Relaxed structures: Ti4Si3Ge

A uniaxial stress strained Ti4Si3Ge along [100]. Positive strain is tensile. Indices refer to the conventional cell of the ordered crystal (P2/m). The atoms and the rest of the lattice relaxed, so that the only stress is the imposed one.

Ti4Si3Ge (P2/m), relaxed in WC (SIESTA):
{"group": "P2/m", "cell": {"a": 4.301, "b": 3.624, "c": 7.569, "beta": 93.38}, "sites": [["Ge", "1a", 0, 0, 0], ["Si", "1c", 0, 0, 0.5], ["Si", "1e", 0.5, 0.5, 0], ["Si", "1h", 0.5, 0.5, 0.5], ["Ti", "2m", 0.4979, 0, 0.2527], ["Ti", "2n", 0.003, 0.5, 0.7433]]}

Ti4Si3Ge (P2/m), +1.5% uniaxial strain along [100], relaxed in r2SCAN (VASP):
{"group": "P2/m", "cell": {"a": 4.385, "b": 3.633, "c": 7.544, "beta": 93.92}, "sites": [["Ge", "1a", 0, 0, 0], ["Si", "1c", 0, 0, 0.5], ["Si", "1e", 0.5, 0.5, 0], ["Si", "1h", 0.5, 0.5, 0.5], ["Ti", "2m", 0.498, 0, 0.253], ["Ti", "2n", 0.0029, 0.5, 0.7435]]}

Ti4Si3Ge (P2/m), +1.5% uniaxial strain along [100], relaxed in PBEsol (Quantum ESPRESSO):
{"group": "P2/m", "cell": {"a": 4.35, "b": 3.604, "c": 7.506, "beta": 94.61}, "sites": [["Ge", "1a", 0, 0, 0], ["Si", "1c", 0, 0, 0.5], ["Si", "1e", 0.5, 0.5, 0], ["Si", "1h", 0.5, 0.5, 0.5], ["Ti", "2m", 0.4984, 0, 0.2529], ["Ti", "2n", 0.0026, 0.5, 0.7438]]}

Ti4Si3Ge (P2/m), +1.5% uniaxial strain along [100], relaxed in WC (SIESTA):
{"group": "P2/m", "cell": {"a": 4.365, "b": 3.615, "c": 7.54, "beta": 94.13}, "sites": [["Ge", "1a", 0, 0, 0], ["Si", "1c", 0, 0, 0.5], ["Si", "1e", 0.5, 0.5, 0], ["Si", "1h", 0.5, 0.5, 0.5], ["Ti", "2m", 0.4977, 0, 0.2527], ["Ti", "2n", 0.0034, 0.5, 0.7433]]}

Ti4Si3Ge (P2/m), +3% uniaxial strain along [100], relaxed in r2SCAN (VASP):
{"group": "P2/m", "cell": {"a": 4.45, "b": 3.626, "c": 7.51, "beta": 94.46}, "sites": [["Ge", "1a", 0, 0, 0], ["Si", "1c", 0, 0, 0.5], ["Si", "1e", 0.5, 0.5, 0], ["Si", "1h", 0.5, 0.5, 0.5], ["Ti", "2m", 0.498, 0, 0.2529], ["Ti", "2n", 0.003, 0.5, 0.7436]]}

Ti4Si3Ge (P2/m), +3% uniaxial strain along [100], relaxed in PBEsol (Quantum ESPRESSO):
{"group": "P2/m", "cell": {"a": 4.415, "b": 3.596, "c": 7.476, "beta": 95.32}, "sites": [["Ge", "1a", 0, 0, 0], ["Si", "1c", 0, 0, 0.5], ["Si", "1e", 0.5, 0.5, 0], ["Si", "1h", 0.5, 0.5, 0.5], ["Ti", "2m", 0.4983, 0, 0.2528], ["Ti", "2n", 0.0027, 0.5, 0.7437]]}

Ti4Si3Ge (P2/m), +3% uniaxial strain along [100], relaxed in WC (SIESTA):
{"group": "P2/m", "cell": {"a": 4.429, "b": 3.609, "c": 7.506, "beta": 94.75}, "sites": [["Ge", "1a", 0, 0, 0], ["Si", "1c", 0, 0, 0.5], ["Si", "1e", 0.5, 0.5, 0], ["Si", "1h", 0.5, 0.5, 0.5], ["Ti", "2m", 0.4977, 0, 0.2527], ["Ti", "2n", 0.0034, 0.5, 0.7433]]}

Ti4Si3Ge (P2/m), +4.5% uniaxial strain along [100], relaxed in r2SCAN (VASP):
{"group": "P2/m", "cell": {"a": 4.514, "b": 3.624, "c": 7.469, "beta": 94.84}, "sites": [["Ge", "1a", 0, 0, 0], ["Si", "1c", 0, 0, 0.5], ["Si", "1e", 0.5, 0.5, 0], ["Si", "1h", 0.5, 0.5, 0.5], ["Ti", "2m", 0.4981, 0, 0.2527], ["Ti", "2n", 0.0028, 0.5, 0.7438]]}

Ti4Si3Ge (P2/m), +4.5% uniaxial strain along [100], relaxed in PBEsol (Quantum ESPRESSO):
{"group": "P2/m", "cell": {"a": 4.479, "b": 3.592, "c": 7.444, "beta": 95.95}, "sites": [["Ge", "1a", 0, 0, 0], ["Si", "1c", 0, 0, 0.5], ["Si", "1e", 0.5, 0.5, 0], ["Si", "1h", 0.5, 0.5, 0.5], ["Ti", "2m", 0.4983, 0, 0.2527], ["Ti", "2n", 0.0027, 0.5, 0.7438]]}

Ti4Si3Ge (P2/m), +4.5% uniaxial strain along [100], relaxed in WC (SIESTA):
{"group": "P2/m", "cell": {"a": 4.493, "b": 3.606, "c": 7.471, "beta": 95.3}, "sites": [["Ge", "1a", 0, 0, 0], ["Si", "1c", 0, 0, 0.5], ["Si", "1e", 0.5, 0.5, 0], ["Si", "1h", 0.5, 0.5, 0.5], ["Ti", "2m", 0.4978, 0, 0.2526], ["Ti", "2n", 0.0032, 0.5, 0.7435]]}

Ti4Si3Ge (P2/m), +4.5% uniaxial strain along [100], other dimensions held, relaxed in r2SCAN (VASP):
{"group": "P2/m", "cell": {"a": 4.515, "b": 3.642, "c": 7.576, "beta": 93.67}, "sites": [["Ge", "1a", 0, 0, 0], ["Si", "1c", 0, 0, 0.5], ["Si", "1e", 0.5, 0.5, 0], ["Si", "1h", 0.5, 0.5, 0.5], ["Ti", "2m", 0.498, 0, 0.2529], ["Ti", "2n", 0.0029, 0.5, 0.7435]]}

Ti4Si3Ge (P2/m), +4.5% uniaxial strain along [100], other dimensions held, relaxed in PBEsol (Quantum ESPRESSO):
{"group": "P2/m", "cell": {"a": 4.479, "b": 3.613, "c": 7.535, "beta": 94.07}, "sites": [["Ge", "1a", 0, 0, 0], ["Si", "1c", 0, 0, 0.5], ["Si", "1e", 0.5, 0.5, 0], ["Si", "1h", 0.5, 0.5, 0.5], ["Ti", "2m", 0.4982, 0, 0.2527], ["Ti", "2n", 0.0025, 0.5, 0.7434]]}

Ti4Si3Ge (P2/m), +4.5% uniaxial strain along [100], other dimensions held, relaxed in WC (SIESTA):
{"group": "P2/m", "cell": {"a": 4.494, "b": 3.624, "c": 7.571, "beta": 93.59}, "sites": [["Ge", "1a", 0, 0, 0], ["Si", "1c", 0, 0, 0.5], ["Si", "1e", 0.5, 0.5, 0], ["Si", "1h", 0.5, 0.5, 0.5], ["Ti", "2m", 0.4971, 0, 0.2526], ["Ti", "2n", 0.0036, 0.5, 0.743]]}
